Relaxed structures: AlSiTe3

Biaxial strain was applied to AlSiTe3 in the (001) plane. Positive strain is tensile. Indices refer to the conventional cell of the ordered crystal (C2/m). The atoms and the rest of the lattice relaxed, so that the only stress is the imposed one.

AlSiTe3 (C2/m), relaxed in LDA (CP2K):
{"group": "C2/m", "cell": {"a": 6.786, "b": 11.76, "c": 7.389, "beta": 107.58}, "sites": [["Al", "4g", 0, 0.1671, 0], ["Si", "4i", 0.0534, 0.5, 0.161], ["Te", "4i", 0.2259, 0, 0.2511], ["Te", "8j", 0.2387, 0.1785, 0.7497]]}

AlSiTe3 (C2/m), +0.5% biaxial strain in the (001) plane, relaxed in r2SCAN+rVV10 (our DFT code):
{"group": "C2/m", "cell": {"a": 6.89, "b": 11.941, "c": 7.52, "beta": 107.63}, "sites": [["Al", "4g", 0, 0.1671, 0], ["Si", "4i", 0.0533, 0.5, 0.1595], ["Te", "4i", 0.228, 0, 0.2467], ["Te", "8j", 0.2413, 0.1769, 0.7544]]}

AlSiTe3 (C2/m), +0.5% biaxial strain in the (001) plane, relaxed in rVV10 (our DFT code):
{"group": "C2/m", "cell": {"a": 6.99, "b": 12.115, "c": 7.52, "beta": 107.82}, "sites": [["Al", "4g", 0, 0.1672, 0], ["Si", "4i", 0.0537, 0.5, 0.1618], ["Te", "4i", 0.2289, 0, 0.2513], ["Te", "8j", 0.2398, 0.1771, 0.7494]]}

AlSiTe3 (C2/m), +1% biaxial strain in the (001) plane, relaxed in r2SCAN+rVV10 (our DFT code):
{"group": "C2/m", "cell": {"a": 6.924, "b": 12.001, "c": 7.509, "beta": 107.75}, "sites": [["Al", "4g", 0, 0.1671, 0], ["Si", "4i", 0.0534, 0.5, 0.1599], ["Te", "4i", 0.2287, 0, 0.2463], ["Te", "8j", 0.2417, 0.1766, 0.7547]]}

AlSiTe3 (C2/m), +1% biaxial strain in the (001) plane, relaxed in rVV10 (our DFT code):
{"group": "C2/m", "cell": {"a": 7.024, "b": 12.175, "c": 7.507, "beta": 107.95}, "sites": [["Al", "4g", 0, 0.1672, 0], ["Si", "4i", 0.0539, 0.5, 0.1622], ["Te", "4i", 0.2295, 0, 0.2511], ["Te", "8j", 0.2402, 0.1767, 0.7495]]}

AlSiTe3 (C2/m), +1.5% biaxial strain in the (001) plane, relaxed in r2SCAN+rVV10 (our DFT code):
{"group": "C2/m", "cell": {"a": 6.958, "b": 12.06, "c": 7.499, "beta": 107.88}, "sites": [["Al", "4g", 0, 0.1671, 0], ["Si", "4i", 0.0536, 0.5, 0.1603], ["Te", "4i", 0.2293, 0, 0.2461], ["Te", "8j", 0.2421, 0.1762, 0.755]]}

AlSiTe3 (C2/m), +1.5% biaxial strain in the (001) plane, relaxed in rVV10 (our DFT code):
{"group": "C2/m", "cell": {"a": 7.059, "b": 12.236, "c": 7.494, "beta": 108.08}, "sites": [["Al", "4g", 0, 0.1673, 0], ["Si", "4i", 0.0541, 0.5, 0.1627], ["Te", "4i", 0.2302, 0, 0.2509], ["Te", "8j", 0.2406, 0.1763, 0.7496]]}

AlSiTe3 (C2/m), +1.5% biaxial strain in the (001) plane, relaxed in LDA (CP2K):
{"group": "C2/m", "cell": {"a": 6.888, "b": 11.937, "c": 7.346, "beta": 107.92}, "sites": [["Al", "4g", 0, 0.1672, 0], ["Si", "4i", 0.0538, 0.5, 0.1624], ["Te", "4i", 0.2277, 0, 0.2505], ["Te", "8j", 0.2401, 0.1774, 0.7502]]}

AlSiTe3 (C2/m), +1.5% biaxial strain in the (001) plane, other dimensions held, relaxed in r2SCAN+rVV10 (our DFT code):
{"group": "C2/m", "cell": {"a": 6.959, "b": 12.06, "c": 7.54, "beta": 107.79}, "sites": [["Al", "4g", 0, 0.1671, 0], ["Si", "4i", 0.0533, 0.5, 0.1594], ["Te", "4i", 0.229, 0, 0.2449], ["Te", "8j", 0.2425, 0.1762, 0.7562]]}

AlSiTe3 (C2/m), +1.5% biaxial strain in the (001) plane, other dimensions held, relaxed in rVV10 (our DFT code):
{"group": "C2/m", "cell": {"a": 7.059, "b": 12.236, "c": 7.542, "beta": 107.94}, "sites": [["Al", "4g", 0, 0.1672, 0], ["Si", "4i", 0.0536, 0.5, 0.1616], ["Te", "4i", 0.2297, 0, 0.2495], ["Te", "8j", 0.2411, 0.1763, 0.751]]}
